Relaxed structures: HfTaS2Te2

One point defect at a time was put into HfTaS2Te2: Hf vacancy; Hf-on-Ta antisite. The perfect cell has 24 atoms. Its lattice was held, and the atoms relaxed.

HfTaS2Te2 (P3m1), relaxed in r2SCAN+D3(BJ)-ATM:
{"group": "P3m1", "cell": {"a": 3.662, "c": 12.881}, "sites": [["Hf", "1a", 0, 0, 0.5134], ["S", "1c", "2/3", "1/3", 0.118], ["S", "1c", "2/3", "1/3", 0.6193], ["Ta", "1a", 0, 0, 0.0145], ["Te", "1b", "1/3", "2/3", 0.3639], ["Te", "1b", "1/3", "2/3", 0.8707]]}

A neutral Hf vacancy in HfTaS2Te2 (P3m1), 24-atom cell, relaxed in r2SCAN+D3(BJ) (doubtful: the result may have an error that comes from the set-up or the analysis):
{"group": "P3m1", "cell": {"a": 7.309, "c": 12.784}, "sites": [["Hf", "3d", 0.5047, 0.0093, 0.4683], ["S", "1b", "1/3", "2/3", 0.3693], ["S", "1b", "1/3", "2/3", 0.8906], ["S", "3d", 0.3258, 0.1629, 0.3779], ["S", "3d", 0.3337, 0.1669, 0.8866], ["Ta", "1a", 0, 0, 0.9907], ["Ta", "3d", 0.5017, 0.0033, 0.9915], ["Te", "1c", "2/3", "1/3", 0.1391], ["Te", "1c", "2/3", "1/3", 0.6301], ["Te", "3d", 0.1662, 0.3325, 0.1367], ["Te", "3d", 0.187, 0.3741, 0.6373]]}

A neutral Hf vacancy in HfTaS2Te2 (P3m1), 24-atom cell, relaxed in rVV10 (doubtful: the result may have an error that comes from the set-up or the analysis):
{"group": "P3m1", "cell": {"a": 7.38, "c": 12.841}, "sites": [["Hf", "3d", 0.3248, 0.1624, 0.4692], ["S", "1c", "2/3", "1/3", 0.369], ["S", "1c", "2/3", "1/3", 0.8884], ["S", "3d", 0.1665, 0.3331, 0.8843], ["S", "3d", 0.1695, 0.339, 0.3769], ["Ta", "1b", "1/3", "2/3", 0.9896], ["Ta", "3d", 0.3297, 0.1648, 0.9903], ["Te", "1a", 0, 0, 0.141], ["Te", "1a", 0, 0, 0.6339], ["Te", "3d", 0.0009, 0.5004, 0.1382], ["Te", "3d", 0.5119, 0.0239, 0.6387]]}

A neutral Hf vacancy in HfTaS2Te2 (P3m1), 24-atom cell, relaxed in r2SCAN+D3(BJ)-ATM (doubtful: the result may have an error that comes from the set-up or the analysis):
{"group": "P3m1", "cell": {"a": 7.323, "c": 12.881}, "sites": [["Hf", "3d", 0.3238, 0.1619, 0.4679], ["S", "1c", "2/3", "1/3", 0.3701], ["S", "1c", "2/3", "1/3", 0.8921], ["S", "3d", 0.1666, 0.3331, 0.8878], ["S", "3d", 0.1704, 0.3408, 0.3787], ["Ta", "1b", "1/3", "2/3", 0.9911], ["Ta", "3d", 0.3295, 0.1647, 0.9918], ["Te", "1a", 0, 0, 0.1383], ["Te", "1a", 0, 0, 0.6286], ["Te", "3d", 0.0008, 0.5004, 0.1357], ["Te", "3d", 0.5217, 0.0435, 0.6362]]}

A neutral Hf-on-Ta antisite in HfTaS2Te2 (P3m1), 24-atom cell, relaxed in r2SCAN+D3(BJ):
{"group": "P3m1", "cell": {"a": 7.309, "c": 12.784}, "sites": [["Hf", "1a", 0, 0, 0.4865], ["Hf", "1a", 0, 0, 0.9792], ["Hf", "3d", 0.5001, 0.0001, 0.4861], ["S", "1b", "1/3", "2/3", 0.3792], ["S", "1b", "1/3", "2/3", 0.8804], ["S", "3d", 0.3331, 0.1666, 0.3794], ["S", "3d", 0.3439, 0.172, 0.8804], ["Ta", "3d", 0.0075, 0.5037, 0.9872], ["Te", "1c", "2/3", "1/3", 0.1295], ["Te", "1c", "2/3", "1/3", 0.6367], ["Te", "3d", 0.1667, 0.3335, 0.1328], ["Te", "3d", 0.1668, 0.3336, 0.6369]]}

A neutral Hf-on-Ta antisite in HfTaS2Te2 (P3m1), 24-atom cell, relaxed in rVV10:
{"group": "P3m1", "cell": {"a": 7.38, "c": 12.841}, "sites": [["Hf", "1b", "1/3", "2/3", 0.4854], ["Hf", "1b", "1/3", "2/3", 0.9795], ["Hf", "3d", 0.3332, 0.1666, 0.4851], ["S", "1c", "2/3", "1/3", 0.3771], ["S", "1c", "2/3", "1/3", 0.8787], ["S", "3d", 0.1615, 0.3231, 0.8792], ["S", "3d", 0.1668, 0.3335, 0.3771], ["Ta", "3d", 0.3408, 0.1704, 0.9868], ["Te", "1a", 0, 0, 0.132], ["Te", "1a", 0, 0, 0.639], ["Te", "3d", 0.5001, 0.0002, 0.6391], ["Te", "3d", 0.5001, 0.0003, 0.1354]]}

A neutral Hf-on-Ta antisite in HfTaS2Te2 (P3m1), 24-atom cell, relaxed in r2SCAN+D3(BJ)-ATM:
{"group": "P3m1", "cell": {"a": 7.323, "c": 12.881}, "sites": [["Hf", "1a", 0, 0, 0.4866], ["Hf", "1a", 0, 0, 0.9792], ["Hf", "3d", 0.5001, 0.0001, 0.4862], ["S", "1b", "1/3", "2/3", 0.3803], ["S", "1b", "1/3", "2/3", 0.8813], ["S", "3d", 0.3331, 0.1666, 0.3805], ["S", "3d", 0.344, 0.172, 0.8815], ["Ta", "3d", 0.0079, 0.5039, 0.9872], ["Te", "1c", "2/3", "1/3", 0.1282], ["Te", "1c", "2/3", "1/3", 0.6356], ["Te", "3d", 0.1667, 0.3334, 0.1317], ["Te", "3d", 0.1668, 0.3336, 0.6358]]}
